Relaxed structures: V5Cr

Films of V5Cr with (10-10) faces were cut to different thicknesses. Each has the bulk's composition, and bare surfaces. The in-plane lattice was held at the bulk's, and all atoms relaxed.

V5Cr (P63/mmc), relaxed in r2SCAN+rVV10:
{"group": "P6_3/mmc", "cell": {"a": 4.94, "c": 7.496}, "sites": [["Cr", "2a", 0, 0, 0], ["V", "4f", "1/3", "2/3", 0.0618], ["V", "6h", 0.1695, 0.339, 0.75]]}

The (10-10) surface of V5Cr (P63/mmc), 4.3 Å film, relaxed in r2SCAN:
12
Lattice="4.9522 0 0 0 7.5134 0 0 0 15.8846" pbc="T T F"
V 2.476 1.878 6.693
V 1.206 5.635 6.836
V 3.747 5.635 6.836
V 0 0.569 7.05
V 0 3.187 7.05
Cr 2.476 0 7.942
Cr 2.476 3.757 7.942
V 0 4.326 8.835
V 0 6.944 8.835
V 1.206 1.878 9.049
V 3.747 1.878 9.049
V 2.476 5.635 9.192

The (10-10) surface of V5Cr (P63/mmc), 4.3 Å film, relaxed in PBEsol:
12
Lattice="4.9098 0 0 0 7.4978 0 0 0 15.8846" pbc="T T F"
V 2.455 1.874 6.712
V 1.201 5.623 6.831
V 3.709 5.623 6.831
V 0 0.575 7.07
V 0 3.174 7.07
Cr 2.455 0 7.942
Cr 2.455 3.749 7.942
V 0 4.323 8.815
V 0 6.923 8.815
V 1.201 1.874 9.054
V 3.709 1.874 9.054
V 2.455 5.623 9.172

The (10-10) surface of V5Cr (P63/mmc), 4.3 Å film, relaxed in r2SCAN+rVV10:
12
Lattice="4.9405 0 0 0 7.4958 0 0 0 15.8846" pbc="T T F"
V 2.47 1.874 6.684
V 1.203 5.622 6.835
V 3.738 5.622 6.835
V 0 0.571 7.045
V 0 3.176 7.045
Cr 2.47 0 7.942
Cr 2.47 3.748 7.942
V 0 4.319 8.84
V 0 6.924 8.84
V 1.203 1.874 9.05
V 3.738 1.874 9.05
V 2.47 5.622 9.2

The (10-10) surface of V5Cr (P63/mmc), 8.5 Å film, relaxed in r2SCAN:
24
Lattice="4.9522 0 0 0 7.5134 0 0 0 20.1366" pbc="T T F"
V 2.476 1.878 6.41
V 0 0.61 6.809
V 0 3.146 6.809
V 1.13 5.635 7.118
V 3.822 5.635 7.118
Cr 2.476 0.025 7.847
Cr 2.476 3.731 7.847
V 1.242 1.878 8.754
V 3.71 1.878 8.754
V 2.476 5.635 9.264
V 0 4.202 9.353
V 0 7.068 9.353
V 2.476 0.445 10.784
V 2.476 3.312 10.784
V 0 1.878 10.873
V 1.234 5.635 11.382
V 3.718 5.635 11.382
Cr 0 3.782 12.29
Cr 0 7.488 12.29
V 1.346 1.878 13.019
V 3.606 1.878 13.019
V 2.476 4.367 13.327
V 2.476 6.903 13.327
V 0 5.635 13.727

The (10-10) surface of V5Cr (P63/mmc), 8.5 Å film, relaxed in PBEsol:
24
Lattice="4.9098 0 0 0 7.4978 0 0 0 20.1366" pbc="T T F"
V 2.455 1.874 6.453
V 0 0.597 6.849
V 0 3.152 6.849
V 1.115 5.623 7.135
V 3.795 5.623 7.135
Cr 2.455 0.023 7.867
Cr 2.455 3.726 7.867
V 1.231 1.874 8.777
V 3.679 1.874 8.777
V 2.455 5.623 9.271
V 0 4.194 9.357
V 0 7.053 9.357
V 2.455 0.445 10.78
V 2.455 3.304 10.78
V 0 1.874 10.865
V 1.224 5.623 11.36
V 3.686 5.623 11.36
Cr 0 3.772 12.269
Cr 0 7.475 12.269
V 1.34 1.874 13.002
V 3.57 1.874 13.002
V 2.455 4.346 13.288
V 2.455 6.901 13.288
V 0 5.623 13.683

The (10-10) surface of V5Cr (P63/mmc), 8.5 Å film, relaxed in r2SCAN+rVV10:
24
Lattice="4.9405 0 0 0 7.4958 0 0 0 20.1366" pbc="T T F"
V 2.47 1.874 6.412
V 0 0.606 6.811
V 0 3.142 6.811
V 1.129 5.622 7.121
V 3.812 5.622 7.121
Cr 2.47 0.024 7.853
Cr 2.47 3.724 7.853
V 1.239 1.874 8.756
V 3.701 1.874 8.756
V 2.47 5.622 9.268
V 0 4.193 9.354
V 0 7.051 9.354
V 2.47 0.445 10.783
V 2.47 3.303 10.783
V 0 1.874 10.869
V 1.231 5.622 11.38
V 3.709 5.622 11.38
Cr 0 3.772 12.284
Cr 0 7.471 12.284
V 1.341 1.874 13.016
V 3.599 1.874 13.016
V 2.47 4.354 13.326
V 2.47 6.89 13.326
V 0 5.622 13.725

The (10-10) surface of V5Cr (P63/mmc), 12.8 Å film, relaxed in r2SCAN:
36
Lattice="4.9522 0 0 0 7.5134 0 0 0 24.3887" pbc="T T F"
V 2.476 1.878 6.379
V 0 0.598 6.79
V 0 3.158 6.79
V 1.135 5.635 7.111
V 3.817 5.635 7.111
Cr 2.476 0.009 7.841
Cr 2.476 3.747 7.841
V 1.244 1.878 8.714
V 3.708 1.878 8.714
V 0 4.217 9.329
V 2.476 5.635 9.302
V 0 7.053 9.329
V 2.476 0.447 10.759
V 0 1.878 10.786
V 2.476 3.31 10.759
V 1.263 5.635 11.45
V 3.689 5.635 11.45
Cr 0 0 12.194
Cr 0 3.757 12.194
V 1.263 1.878 12.939
V 3.689 1.878 12.939
V 2.476 4.204 13.63
V 0 5.635 13.602
V 2.476 7.066 13.63
V 0 0.46 15.059
V 2.476 1.878 15.086
V 0 3.296 15.059
V 1.244 5.635 15.675
V 3.708 5.635 15.675
Cr 2.476 3.766 16.548
Cr 2.476 7.504 16.548
V 1.135 1.878 17.277
V 3.817 1.878 17.277
V 0 4.355 17.598
V 0 6.915 17.598
V 2.476 5.635 18.01

The (10-10) surface of V5Cr (P63/mmc), 12.8 Å film, relaxed in PBEsol:
36
Lattice="4.9098 0 0 0 7.4978 0 0 0 24.3887" pbc="T T F"
V 2.455 1.874 6.44
V 0 0.582 6.848
V 0 3.167 6.848
V 1.12 5.623 7.141
V 3.79 5.623 7.141
Cr 2.455 0.005 7.876
Cr 2.455 3.744 7.876
V 1.233 1.874 8.751
V 3.677 1.874 8.751
V 2.455 5.623 9.326
V 0 4.212 9.355
V 0 7.035 9.355
V 2.455 0.441 10.773
V 0 1.874 10.797
V 2.455 3.307 10.773
V 1.255 5.623 11.453
V 3.655 5.623 11.453
Cr 0 0 12.194
Cr 0 3.749 12.194
V 1.255 1.874 12.936
V 3.655 1.874 12.936
V 2.455 4.19 13.616
V 0 5.623 13.592
V 2.455 7.056 13.616
V 0 0.463 15.034
V 0 3.286 15.034
V 2.455 1.874 15.063
V 1.233 5.623 15.638
V 3.677 5.623 15.638
Cr 2.455 3.754 16.513
Cr 2.455 7.493 16.513
V 1.12 1.874 17.247
V 3.79 1.874 17.247
V 0 4.331 17.541
V 0 6.916 17.541
V 2.455 5.623 17.949

The (10-10) surface of V5Cr (P63/mmc), 12.8 Å film, relaxed in r2SCAN+rVV10:
36
Lattice="4.9405 0 0 0 7.4958 0 0 0 24.3887" pbc="T T F"
V 2.47 1.874 6.385
V 0 0.595 6.798
V 0 3.153 6.798
V 1.133 5.622 7.118
V 3.808 5.622 7.118
Cr 2.47 0.008 7.85
Cr 2.47 3.74 7.85
V 1.241 1.874 8.721
V 3.699 1.874 8.721
V 0 4.209 9.337
V 2.47 5.622 9.31
V 0 7.035 9.337
V 2.47 0.446 10.763
V 0 1.874 10.788
V 2.47 3.302 10.763
V 1.261 5.622 11.452
V 3.68 5.622 11.452
Cr 0 0 12.194
Cr 0 3.748 12.194
V 1.261 1.874 12.937
V 3.68 1.874 12.937
V 2.47 4.194 13.626
V 0 5.622 13.6
V 2.47 7.05 13.626
V 0 0.461 15.052
V 2.47 1.874 15.079
V 0 3.287 15.052
V 1.241 5.622 15.667
V 3.699 5.622 15.667
Cr 2.47 3.756 16.539
Cr 2.47 7.488 16.539
V 1.133 1.874 17.271
V 3.808 1.874 17.271
V 0 4.343 17.59
V 0 6.901 17.59
V 2.47 5.622 18.004
